Relaxed structures: BiNbO4

Biaxial strain was applied to BiNbO4 in the (001) plane. Positive strain is tensile. Indices refer to the conventional cell of the ordered crystal (C2/c). The atoms and the rest of the lattice relaxed, so that the only stress is the imposed one.

BiNbO4 (C2/c), relaxed in LC-ωPBE:
{"group": "C2/c", "cell": {"a": 7.088, "b": 11.146, "c": 5.024, "beta": 128.55}, "sites": [["Bi", "4e", 0, 0.1412, 0.25], ["Nb", "4e", 0, 0.4053, 0.75], ["O", "8f", 0.148, 0.2925, 0.6544], ["O", "8f", 0.2225, 0.4675, 0.201]]}

BiNbO4 (C2/c), -2% biaxial strain in the (001) plane, relaxed in HSE06:
{"group": "C2/c", "cell": {"a": 7.002, "b": 11.021, "c": 5.055, "beta": 127.88}, "sites": [["Bi", "4e", 0, 0.1394, 0.25], ["Nb", "4e", 0, 0.4063, 0.75], ["O", "8f", 0.1481, 0.2907, 0.6554], ["O", "8f", 0.2236, 0.4677, 0.2013]]}

BiNbO4 (C2/c), -2% biaxial strain in the (001) plane, relaxed in PBEsol:
{"group": "C2/c", "cell": {"a": 6.971, "b": 10.974, "c": 5.071, "beta": 128.02}, "sites": [["Bi", "4e", 0, 0.1372, 0.25], ["Nb", "4e", 0, 0.4062, 0.75], ["O", "8f", 0.1493, 0.2893, 0.6574], ["O", "8f", 0.2265, 0.4683, 0.2057]]}

BiNbO4 (C2/c), -2% biaxial strain in the (001) plane, relaxed in r2SCAN:
{"group": "C2/c", "cell": {"a": 7.032, "b": 11.039, "c": 5.083, "beta": 128.26}, "sites": [["Bi", "4e", 0, 0.1374, 0.25], ["Nb", "4e", 0, 0.4046, 0.75], ["O", "8f", 0.1501, 0.2899, 0.6576], ["O", "8f", 0.226, 0.4676, 0.2025]]}

BiNbO4 (C2/c), -2% biaxial strain in the (001) plane, relaxed in LC-ωPBE:
{"group": "C2/c", "cell": {"a": 6.946, "b": 10.923, "c": 5.019, "beta": 126.89}, "sites": [["Bi", "4e", 0, 0.1427, 0.75], ["Nb", "4e", 0, 0.4085, 0.25], ["O", "8f", 0.146, 0.2896, 0.1514], ["O", "8f", 0.2189, 0.4671, 0.7002]]}

BiNbO4 (C2/c), -1% biaxial strain in the (001) plane, relaxed in HSE06:
{"group": "C2/c", "cell": {"a": 7.074, "b": 11.133, "c": 5.064, "beta": 128.77}, "sites": [["Bi", "4e", 0, 0.1379, 0.25], ["Nb", "4e", 0, 0.4043, 0.75], ["O", "8f", 0.1493, 0.2923, 0.6571], ["O", "8f", 0.2263, 0.4678, 0.201]]}

BiNbO4 (C2/c), -1% biaxial strain in the (001) plane, relaxed in PBEsol:
{"group": "C2/c", "cell": {"a": 7.042, "b": 11.086, "c": 5.073, "beta": 128.77}, "sites": [["Bi", "4e", 0, 0.1366, 0.75], ["Nb", "4e", 0, 0.4047, 0.25], ["O", "8f", 0.1501, 0.2908, 0.1586], ["O", "8f", 0.228, 0.4687, 0.7054]]}

BiNbO4 (C2/c), -1% biaxial strain in the (001) plane, relaxed in r2SCAN:
{"group": "C2/c", "cell": {"a": 7.103, "b": 11.152, "c": 5.09, "beta": 129.1}, "sites": [["Bi", "4e", 0, 0.1362, 0.75], ["Nb", "4e", 0, 0.4026, 0.25], ["O", "8f", 0.1513, 0.2914, 0.1592], ["O", "8f", 0.2284, 0.4678, 0.7018]]}

BiNbO4 (C2/c), -1% biaxial strain in the (001) plane, relaxed in LC-ωPBE:
{"group": "C2/c", "cell": {"a": 7.016, "b": 11.035, "c": 5.018, "beta": 127.67}, "sites": [["Bi", "4e", 0, 0.1423, 0.25], ["Nb", "4e", 0, 0.4072, 0.75], ["O", "8f", 0.1468, 0.291, 0.6527], ["O", "8f", 0.2203, 0.4674, 0.2008]]}

BiNbO4 (C2/c), +1% biaxial strain in the (001) plane, relaxed in HSE06:
{"group": "C2/c", "cell": {"a": 7.217, "b": 11.358, "c": 5.12, "beta": 130.87}, "sites": [["Bi", "4e", 0, 0.132, 0.25], ["Nb", "4e", 0, 0.3976, 0.75], ["O", "8f", 0.1524, 0.295, 0.6611], ["O", "8f", 0.2359, 0.4674, 0.1957]]}

BiNbO4 (C2/c), +1% biaxial strain in the (001) plane, relaxed in PBEsol:
{"group": "C2/c", "cell": {"a": 7.185, "b": 11.31, "c": 5.097, "beta": 130.44}, "sites": [["Bi", "4e", 0, 0.1341, 0.25], ["Nb", "4e", 0, 0.4006, 0.75], ["O", "8f", 0.1521, 0.2936, 0.6611], ["O", "8f", 0.2332, 0.4691, 0.2025]]}

BiNbO4 (C2/c), +1% biaxial strain in the (001) plane, relaxed in r2SCAN:
{"group": "C2/c", "cell": {"a": 7.247, "b": 11.377, "c": 5.142, "beta": 131.1}, "sites": [["Bi", "4e", 0, 0.1315, 0.75], ["Nb", "4e", 0, 0.3964, 0.25], ["O", "8f", 0.1539, 0.2938, 0.1623], ["O", "8f", 0.2369, 0.4676, 0.6957]]}

BiNbO4 (C2/c), +1% biaxial strain in the (001) plane, relaxed in LC-ωPBE:
{"group": "C2/c", "cell": {"a": 7.156, "b": 11.258, "c": 5.053, "beta": 129.75}, "sites": [["Bi", "4e", 0, 0.1374, 0.75], ["Nb", "4e", 0, 0.4018, 0.25], ["O", "8f", 0.1498, 0.2942, 0.1575], ["O", "8f", 0.2283, 0.4674, 0.6997]]}

BiNbO4 (C2/c), +2% biaxial strain in the (001) plane, relaxed in HSE06:
{"group": "C2/c", "cell": {"a": 7.29, "b": 11.47, "c": 5.166, "beta": 132.01}, "sites": [["Bi", "4e", 0, 0.1286, 0.25], ["Nb", "4e", 0, 0.393, 0.75], ["O", "8f", 0.1538, 0.2955, 0.6622], ["O", "8f", 0.2417, 0.4665, 0.1895]]}

BiNbO4 (C2/c), +2% biaxial strain in the (001) plane, relaxed in PBEsol:
{"group": "C2/c", "cell": {"a": 7.256, "b": 11.422, "c": 5.122, "beta": 131.36}, "sites": [["Bi", "4e", 0, 0.132, 0.75], ["Nb", "4e", 0, 0.3975, 0.25], ["O", "8f", 0.1532, 0.2947, 0.1622], ["O", "8f", 0.2372, 0.4689, 0.6989]]}

BiNbO4 (C2/c), +2% biaxial strain in the (001) plane, relaxed in r2SCAN:
{"group": "C2/c", "cell": {"a": 7.321, "b": 11.49, "c": 5.181, "beta": 132.17}, "sites": [["Bi", "4e", 0, 0.1288, 0.75], ["Nb", "4e", 0, 0.3921, 0.25], ["O", "8f", 0.1554, 0.2942, 0.1632], ["O", "8f", 0.2417, 0.4669, 0.6899]]}

BiNbO4 (C2/c), +2% biaxial strain in the (001) plane, relaxed in LC-ωPBE:
{"group": "C2/c", "cell": {"a": 7.227, "b": 11.369, "c": 5.115, "beta": 131.24}, "sites": [["Bi", "4e", 0, 0.1309, 0.25], ["Nb", "4e", 0, 0.3966, 0.75], ["O", "8f", 0.152, 0.2956, 0.6612], ["O", "8f", 0.2375, 0.4671, 0.1954]]}

BiNbO4 (C2/c), +2% biaxial strain in the (001) plane, other dimensions held, relaxed in HSE06:
{"group": "C2/c", "cell": {"a": 7.288, "b": 11.47, "c": 5.128, "beta": 130.35}, "sites": [["Bi", "4e", 0, 0.1324, 0.75], ["Nb", "4e", 0, 0.3975, 0.25], ["O", "8f", 0.151, 0.2963, 0.1584], ["O", "8f", 0.2348, 0.4661, 0.6913]]}

BiNbO4 (C2/c), +2% biaxial strain in the (001) plane, other dimensions held, relaxed in PBEsol:
{"group": "C2/c", "cell": {"a": 7.256, "b": 11.422, "c": 5.121, "beta": 130.12}, "sites": [["Bi", "4e", 0, 0.134, 0.25], ["Nb", "4e", 0, 0.4003, 0.75], ["O", "8f", 0.1508, 0.2952, 0.6589], ["O", "8f", 0.2327, 0.4681, 0.1984]]}

BiNbO4 (C2/c), +2% biaxial strain in the (001) plane, other dimensions held, relaxed in r2SCAN:
{"group": "C2/c", "cell": {"a": 7.319, "b": 11.49, "c": 5.153, "beta": 130.62}, "sites": [["Bi", "4e", 0, 0.1317, 0.25], ["Nb", "4e", 0, 0.3962, 0.75], ["O", "8f", 0.1524, 0.2952, 0.6593], ["O", "8f", 0.2361, 0.4664, 0.1914]]}

BiNbO4 (C2/c), +2% biaxial strain in the (001) plane, other dimensions held, relaxed in LC-ωPBE:
{"group": "C2/c", "cell": {"a": 7.228, "b": 11.369, "c": 5.063, "beta": 129.08}, "sites": [["Bi", "4e", 0, 0.1433, 0.25], ["Nb", "4e", 0, 0.4046, 0.75], ["O", "8f", 0.1469, 0.2949, 0.6527], ["O", "8f", 0.2219, 0.467, 0.1962]]}
